Relaxed structures: Si4Ge3C

In Si4Ge3C, one Ge atom in 12 was replaced by N or P. All runs used one cell of 32 atoms, in which the atoms and the lattice relaxed.

N substituting for Ge in Si4Ge3C (P-43m), 1 in 12, relaxed in PBEsol (VASP):
{"group": "I-42m", "cell": {"a": 10.364, "c": 10.18}, "sites": [["C", "8i", 0.2395, 0.2395, 0.4964], ["Ge", "2a", 0, 0, 0], ["Ge", "4c", 0, 0.5, 0], ["Ge", "16j", 0.0006, 0.242, 0.251], ["N", "2b", 0, 0, 0.5], ["Si", "8i", 0.1176, 0.1176, 0.5938], ["Si", "8i", 0.1459, 0.1459, 0.1046], ["Si", "16j", 0.1401, 0.3583, 0.3851]]}

P substituting for Ge in Si4Ge3C (P-43m), 1 in 12, relaxed in PBEsol (VASP):
{"group": "I-42m", "cell": {"a": 10.454, "c": 10.396}, "sites": [["C", "8i", 0.2474, 0.2474, 0.4987], ["Ge", "2a", 0, 0, 0], ["Ge", "4c", 0, 0.5, 0], ["Ge", "16j", 0.0012, 0.2486, 0.25], ["P", "2b", 0, 0, 0.5], ["Si", "8i", 0.1363, 0.1363, 0.6092], ["Si", "8i", 0.1406, 0.1406, 0.1089], ["Si", "16j", 0.1395, 0.3603, 0.3883]]}
